Relaxed structures: PdNiGe2

Biaxial strain was applied to PdNiGe2 in the (001) plane. Positive strain is tensile. Indices refer to the conventional cell of the ordered crystal (P21/m). The atoms and the rest of the lattice relaxed, so that the only stress is the imposed one.

PdNiGe2 (P21/m), +1% biaxial strain in the (001) plane, relaxed in PBEsol (VASP):
{"group": "P2_1/m", "cell": {"a": 5.615, "b": 3.521, "c": 5.917, "beta": 90.27}, "sites": [["Ge", "2e", 0.2085, 0.75, 0.5834], ["Ge", "2e", 0.3293, 0.25, 0.0886], ["Ni", "2e", 0.4921, 0.25, 0.6883], ["Pd", "2e", 0.0038, 0.75, 0.1929]]}

PdNiGe2 (P21/m), +2% biaxial strain in the (001) plane, relaxed in PBEsol (VASP):
{"group": "P2_1/m", "cell": {"a": 5.671, "b": 3.556, "c": 5.844, "beta": 90.22}, "sites": [["Ge", "2e", 0.2098, 0.75, 0.5865], ["Ge", "2e", 0.3291, 0.25, 0.0905], ["Ni", "2e", 0.4918, 0.25, 0.6876], ["Pd", "2e", 0.0038, 0.75, 0.1932]]}

PdNiGe2 (P21/m), +3% biaxial strain in the (001) plane, relaxed in PBEsol (VASP):
{"group": "P2_1/m", "cell": {"a": 5.726, "b": 3.59, "c": 5.774, "beta": 90.18}, "sites": [["Ge", "2e", 0.2111, 0.75, 0.5897], ["Ge", "2e", 0.3288, 0.25, 0.0928], ["Ni", "2e", 0.4916, 0.25, 0.6871], ["Pd", "2e", 0.0037, 0.75, 0.1935]]}

PdNiGe2 (P21/m), +3% biaxial strain in the (001) plane, other dimensions held, relaxed in PBEsol (VASP):
{"group": "P2_1/m", "cell": {"a": 5.726, "b": 3.59, "c": 5.99, "beta": 90.33}, "sites": [["Ge", "2e", 0.2119, 0.75, 0.5845], ["Ge", "2e", 0.326, 0.25, 0.0892], ["Ni", "2e", 0.4945, 0.25, 0.6904], ["Pd", "2e", 0.0009, 0.75, 0.1948]]}
